Relaxed structures: SrPd2Al

Films of SrPd2Al were cut with (010) or (100) faces. Each has the bulk's composition, and bare surfaces. Indices refer to the conventional cell of the ordered crystal (Pmmn). The in-plane lattice was held at the bulk's, and all atoms relaxed.

The (010) surface of SrPd2Al (Pmmn), 13.7 Å film, relaxed in r2SCAN (VASP):
16
Lattice="5.9571 0 0 0 4.2995 0 0 0 26.0306" pbc="T T F"
Pd 3.846 2.15 6.579
Al 3.677 0 7.872
Sr 0.822 2.15 7.852
Pd 3.742 2.15 9.234
Pd 2.104 0 9.9
Sr 5.108 0 11.29
Al 2.238 2.15 11.279
Pd 2.175 0 12.645
Pd 3.782 2.15 13.385
Sr 0.849 2.15 14.74
Al 3.719 0 14.751
Pd 3.853 2.15 16.131
Pd 2.215 0 16.796
Sr 5.135 0 18.179
Al 2.28 2.15 18.159
Pd 2.111 0 19.452

The (010) surface of SrPd2Al (Pmmn), 13.7 Å film, relaxed in PBEsol (Quantum ESPRESSO):
16
Lattice="5.8605 0 0 0 4.2777 0 0 0 26.0306" pbc="T T F"
Pd 3.802 2.139 6.627
Al 3.645 0 7.909
Sr 0.829 2.139 7.891
Pd 3.705 2.139 9.279
Pd 2.061 0 9.918
Sr 5.02 0 11.306
Al 2.181 2.139 11.296
Pd 2.125 0 12.658
Pd 3.735 2.139 13.372
Al 3.679 0 14.735
Sr 0.841 2.139 14.724
Pd 3.8 2.139 16.113
Pd 2.155 0 16.752
Sr 5.032 0 18.14
Al 2.216 2.139 18.121
Pd 2.058 0 19.403

The (100) surface of SrPd2Al (Pmmn), 8.6 Å film, relaxed in r2SCAN (VASP):
16
Lattice="6.9212 0 0 0 5.9571 0 0 0 19.417" pbc="T T F"
Sr 3.461 0.956 6.42
Pd 2.096 3.84 6.541
Pd 4.825 3.84 6.541
Al 0 2.525 6.651
Al 3.461 3.696 8.61
Sr 0 5.202 8.574
Pd 1.387 2.157 8.665
Pd 5.534 2.157 8.665
Sr 3.461 0.755 10.843
Al 0 2.261 10.807
Pd 2.073 3.8 10.752
Pd 4.848 3.8 10.752
Al 3.461 3.432 12.766
Pd 1.364 2.117 12.876
Pd 5.557 2.117 12.876
Sr 0 5.001 12.997

The (100) surface of SrPd2Al (Pmmn), 8.6 Å film, relaxed in PBEsol (Quantum ESPRESSO):
16
Lattice="6.8719 0 0 0 5.8605 0 0 0 19.417" pbc="T T F"
Sr 3.436 0.949 6.449
Al 0 2.483 6.646
Pd 2.082 3.799 6.556
Pd 4.79 3.799 6.556
Al 3.436 3.664 8.627
Sr 0 5.105 8.584
Pd 1.385 2.112 8.664
Pd 5.486 2.112 8.664
Sr 3.436 0.756 10.833
Al 0 2.197 10.79
Pd 2.05 3.749 10.753
Pd 4.821 3.749 10.753
Al 3.436 3.378 12.771
Pd 1.354 2.061 12.861
Pd 5.518 2.061 12.861
Sr 0 4.911 12.968
